Relaxed structures: SrTiO3

A uniaxial stress strained SrTiO3 along [111]. Positive strain is tensile. The atoms and the rest of the lattice relaxed, so that the only stress is the imposed one.

SrTiO3 (Pm-3m), -1.5% uniaxial strain along [111], relaxed in LDA (VASP):
{"group": "R-3m", "cell": {"a": 5.482, "c": 6.588}, "sites": [["O", "9e", 0, 0.5, 0], ["Sr", "3a", 0, 0, 0], ["Ti", "3b", 0, 0, 0.5]]}

SrTiO3 (Pm-3m), -3% uniaxial strain along [111], relaxed in LDA (VASP):
{"group": "R-3m", "cell": {"a": 5.504, "c": 6.488}, "sites": [["O", "9e", 0, 0.5, 0], ["Sr", "3a", 0, 0, 0], ["Ti", "3b", 0, 0, 0.5]]}

SrTiO3 (Pm-3m), -4.5% uniaxial strain along [111], relaxed in LDA (VASP):
{"group": "R-3m", "cell": {"a": 5.527, "c": 6.387}, "sites": [["O", "9e", 0, 0.5, 0], ["Sr", "3a", 0, 0, 0], ["Ti", "3b", 0, 0, 0.5]]}

SrTiO3 (Pm-3m), -4.5% uniaxial strain along [111], other dimensions held, relaxed in LDA (VASP):
{"group": "R-3m", "cell": {"a": 5.461, "c": 6.387}, "sites": [["O", "9e", 0, 0.5, 0], ["Sr", "3a", 0, 0, 0], ["Ti", "3b", 0, 0, 0.5]]}
